Relaxed structures: C2H8IN

Hydrostatic pressure was applied to C2H8IN. The atoms and the lattice relaxed at each pressure.

C2H8IN (C2/m), relaxed in r2SCAN+D3(BJ) (our DFT code):
{"group": "C2/m", "cell": {"a": 10.702, "b": 9.781, "c": 5.427, "beta": 109.12}, "sites": [["C", "8j", 0.0706, 0.2994, 0.3589], ["H", "8j", 0.001, 0.3661, 0.7763], ["H", "8j", 0.067, 0.1526, 0.6325], ["H", "8j", 0.1155, 0.2313, 0.2532], ["H", "8j", 0.1458, 0.36, 0.5003], ["I", "4i", 0.218, 0, 0.9609], ["N", "4h", 0, 0.2162, 0.5]]}

C2H8IN (C2/m), relaxed in rVV10 (our DFT code):
{"group": "C2/m", "cell": {"a": 10.612, "b": 9.77, "c": 5.406, "beta": 108.58}, "sites": [["C", "8j", 0.0723, 0.3004, 0.3566], ["H", "8j", 0.0001, 0.3676, 0.2207], ["H", "8j", 0.0676, 0.1521, 0.6338], ["H", "8j", 0.118, 0.2314, 0.2497], ["H", "8j", 0.1481, 0.3614, 0.4987], ["I", "4i", 0.218, 0, 0.9719], ["N", "4h", 0, 0.2165, 0.5]]}

C2H8IN (C2/m), relaxed in HSE06+D3(BJ) (our DFT code):
{"group": "C2/m", "cell": {"a": 10.673, "b": 9.757, "c": 5.404, "beta": 109.34}, "sites": [["C", "8j", 0.0704, 0.2982, 0.3594], ["H", "8j", 0.0013, 0.3649, 0.7774], ["H", "8j", 0.0671, 0.1516, 0.6334], ["H", "8j", 0.1157, 0.23, 0.2539], ["H", "8j", 0.1458, 0.3593, 0.5013], ["I", "4i", 0.2174, 0, 0.9659], ["N", "4h", 0, 0.2154, 0.5]]}

C2H8IN (C2/m), relaxed in optB88-vdW (SIESTA):
{"group": "C2/m", "cell": {"a": 10.597, "b": 9.737, "c": 5.43, "beta": 108.73}, "sites": [["C", "8j", 0.0721, 0.3003, 0.3563], ["H", "8j", 0.0024, 0.3696, 0.7814], ["H", "8j", 0.0694, 0.15, 0.6363], ["H", "8j", 0.1181, 0.2294, 0.2459], ["H", "8j", 0.1505, 0.3628, 0.5013], ["I", "4i", 0.2163, 0, 0.9691], ["N", "4h", 0, 0.2155, 0.5]]}

C2H8IN (C2/m), at 1.5 GPa, relaxed in r2SCAN+D3(BJ) (our DFT code):
{"group": "C2/m", "cell": {"a": 10.156, "b": 9.462, "c": 5.27, "beta": 107.59}, "sites": [["C", "8j", 0.0741, 0.3048, 0.3525], ["H", "8j", 0.0004, 0.3743, 0.7813], ["H", "8j", 0.0693, 0.1529, 0.6339], ["H", "8j", 0.1206, 0.2349, 0.24], ["H", "8j", 0.1526, 0.3667, 0.495], ["I", "4i", 0.2157, 0, 0.9764], ["N", "4h", 0, 0.2186, 0.5]]}

C2H8IN (C2/m), at 1.5 GPa, relaxed in rVV10 (our DFT code):
{"group": "C2/m", "cell": {"a": 10.122, "b": 9.49, "c": 5.275, "beta": 107.33}, "sites": [["C", "8j", 0.0755, 0.3058, 0.3512], ["H", "8j", 0.0004, 0.3753, 0.2164], ["H", "8j", 0.0697, 0.153, 0.6349], ["H", "8j", 0.1227, 0.2352, 0.2386], ["H", "8j", 0.1544, 0.3681, 0.4943], ["I", "4i", 0.2155, 0, 0.9828], ["N", "4h", 0, 0.2192, 0.5]]}

C2H8IN (C2/m), at 1.5 GPa, relaxed in HSE06+D3(BJ) (our DFT code):
{"group": "C2/m", "cell": {"a": 10.146, "b": 9.423, "c": 5.245, "beta": 107.67}, "sites": [["C", "8j", 0.0738, 0.3036, 0.353], ["H", "8j", 0.0007, 0.3731, 0.7825], ["H", "8j", 0.0692, 0.1518, 0.6345], ["H", "8j", 0.1208, 0.2336, 0.2406], ["H", "8j", 0.1522, 0.3663, 0.4958], ["I", "4i", 0.2162, 0, 0.9794], ["N", "4h", 0, 0.2177, 0.5]]}

C2H8IN (C2/m), at 3 GPa, relaxed in r2SCAN+D3(BJ) (our DFT code):
{"group": "C2/m", "cell": {"a": 9.79, "b": 9.31, "c": 5.182, "beta": 106.92}, "sites": [["C", "8j", 0.0763, 0.3079, 0.3487], ["H", "8j", 0.0009, 0.3787, 0.7844], ["H", "8j", 0.0713, 0.1533, 0.6349], ["H", "8j", 0.1239, 0.2373, 0.2321], ["H", "8j", 0.1574, 0.3705, 0.492], ["I", "4i", 0.2139, 0, 0.9845], ["N", "4h", 0, 0.2201, 0.5]]}

C2H8IN (C2/m), at 3 GPa, relaxed in rVV10 (our DFT code):
{"group": "C2/m", "cell": {"a": 9.807, "b": 9.332, "c": 5.196, "beta": 106.79}, "sites": [["C", "8j", 0.0773, 0.308, 0.3478], ["H", "8j", 0.0002, 0.3788, 0.7863], ["H", "8j", 0.0716, 0.1524, 0.6359], ["H", "8j", 0.1253, 0.2365, 0.2315], ["H", "8j", 0.1586, 0.3709, 0.4916], ["I", "4i", 0.2148, 0, 0.9892], ["N", "4h", 0, 0.2197, 0.5]]}

C2H8IN (C2/m), at 3 GPa, relaxed in HSE06+D3(BJ) (our DFT code):
{"group": "C2/m", "cell": {"a": 9.779, "b": 9.269, "c": 5.156, "beta": 106.9}, "sites": [["C", "8j", 0.0761, 0.307, 0.3492], ["H", "8j", 0.001, 0.3778, 0.7856], ["H", "8j", 0.0711, 0.1524, 0.6353], ["H", "8j", 0.1244, 0.2362, 0.2328], ["H", "8j", 0.1569, 0.3704, 0.4926], ["I", "4i", 0.2145, 0, 0.9866], ["N", "4h", 0, 0.2194, 0.5]]}

C2H8IN (C2/m), at 4.5 GPa, relaxed in r2SCAN+D3(BJ) (our DFT code):
{"group": "C2/m", "cell": {"a": 9.519, "b": 9.196, "c": 5.116, "beta": 106.52}, "sites": [["C", "8j", 0.0781, 0.31, 0.3463], ["H", "8j", 0.0012, 0.3817, 0.7866], ["H", "8j", 0.0729, 0.1532, 0.6359], ["H", "8j", 0.1266, 0.2388, 0.2267], ["H", "8j", 0.1612, 0.3731, 0.4904], ["I", "4i", 0.2128, 0, 0.9904], ["N", "4h", 0, 0.2209, 0.5]]}

C2H8IN (C2/m), at 4.5 GPa, relaxed in rVV10 (our DFT code):
{"group": "C2/m", "cell": {"a": 9.552, "b": 9.23, "c": 5.133, "beta": 106.43}, "sites": [["C", "8j", 0.079, 0.3103, 0.3454], ["H", "8j", 0.0005, 0.3821, 0.7884], ["H", "8j", 0.0731, 0.1528, 0.6369], ["H", "8j", 0.1278, 0.2385, 0.2263], ["H", "8j", 0.1622, 0.3738, 0.4901], ["I", "4i", 0.2131, 0, 0.994], ["N", "4h", 0, 0.2209, 0.5]]}

C2H8IN (C2/m), at 4.5 GPa, relaxed in HSE06+D3(BJ) (our DFT code):
{"group": "C2/m", "cell": {"a": 9.513, "b": 9.152, "c": 5.089, "beta": 106.45}, "sites": [["C", "8j", 0.0778, 0.3092, 0.3466], ["H", "8j", 0.0014, 0.3809, 0.7879], ["H", "8j", 0.0727, 0.1524, 0.6362], ["H", "8j", 0.127, 0.2379, 0.2272], ["H", "8j", 0.1605, 0.3732, 0.4909], ["I", "4i", 0.2135, 0, 0.9921], ["N", "4h", 0, 0.2203, 0.5]]}

C2H8IN (C2/m), at 4.5 GPa, relaxed in optB88-vdW (SIESTA):
{"group": "C2/m", "cell": {"a": 9.514, "b": 9.224, "c": 5.154, "beta": 106.64}, "sites": [["C", "8j", 0.0788, 0.3109, 0.3453], ["H", "8j", 0.0039, 0.3837, 0.7915], ["H", "8j", 0.0751, 0.1514, 0.6398], ["H", "8j", 0.1292, 0.2374, 0.2241], ["H", "8j", 0.164, 0.3765, 0.4932], ["I", "4i", 0.2112, 0, 0.993], ["N", "4h", 0, 0.2206, 0.5]]}
